Computed properties of CsKLi2Se2 (P4mm)

The starting structure is a calculated one from the Open Quantum Materials Database.

VASP relaxed the cell in PBEsol, with PBE PAW potentials (Li_sv, K_sv, Se, Cs_sv), a 520 eV cutoff, Gaussian smearing of 0.02 eV. That geometry also served for the hybrid HSE06 (VASP).

Computing times, on virtual CPUs of a shared AMD EPYC server
Method | k-points | One run
PBEsol (VASP) | 6×6×3 | 40 s on 1 CPU
r2SCAN (VASP) | 6×6×3 | 2.8 min on 1 CPU
mBEEF (VASP) | 6×6×3 | 2.6 min on 1 CPU
HSE06 (VASP) | 3×3×2 | 2.2 min on 1 CPU
M06-SX (VASP) | 3×3×2 | 3.1 min on 1 CPU
One run is the wall time to compute the 6-atom cell from scratch, at fixed geometry with those k-points, plus any analysis of its bands, orbitals and charges, which differs between methods.

For the thermal conductivity, force constants were fitted to randomly displaced supercells, with k-meshes of their own, for the phonons' Boltzmann equation with three-phonon, four-phonon and isotope scattering. The crystal is perfect, ordered and at its 0 K volume, and conduction and scattering by electrons are left out. With PBEsol, half of about 90 measured crystals came within a fifth and nine in ten within a factor of 1.7, not counting the softest and most anharmonic, for which no value is given. Heat that tunnels between modes is added, by Wigner's formula. A random alloy can conduct several times less than an ordered one, and tens of times less if its masses differ widely. A learned potential lacks long-range dipole forces, and is typically 10 to 25% from DFT.

{"space_group": "P4mm (No. 99)", "abc_angstrom": [4.527, 4.527, 7.785], "angles": [90, 90, 90], "sites": [["Li", "2c", 0, 0.5, 0.6454], ["K", "1b", 0.5, 0.5, 0.3406], ["Se", "1a", 0, 0, 0.4634], ["Se", "1b", 0.5, 0.5, 0.8127], ["Cs", "1a", 0, 0, 0.9987]]}

At 0 K, PBEsol finds no imaginary vibration at the zone centre.

Method | Band gap (eV) | Formation energy (eV/atom) | Volume per atom (Å³) | Mean lattice thermal conductivity at 300 K (W/(m K))
PBEsol | 2.26 | −1.203 | 26.59 | 1.44
HSE06 | 3.27 | n/a | n/a | n/a

In PBEsol the gap is indirect; the valence edge is mainly Se p.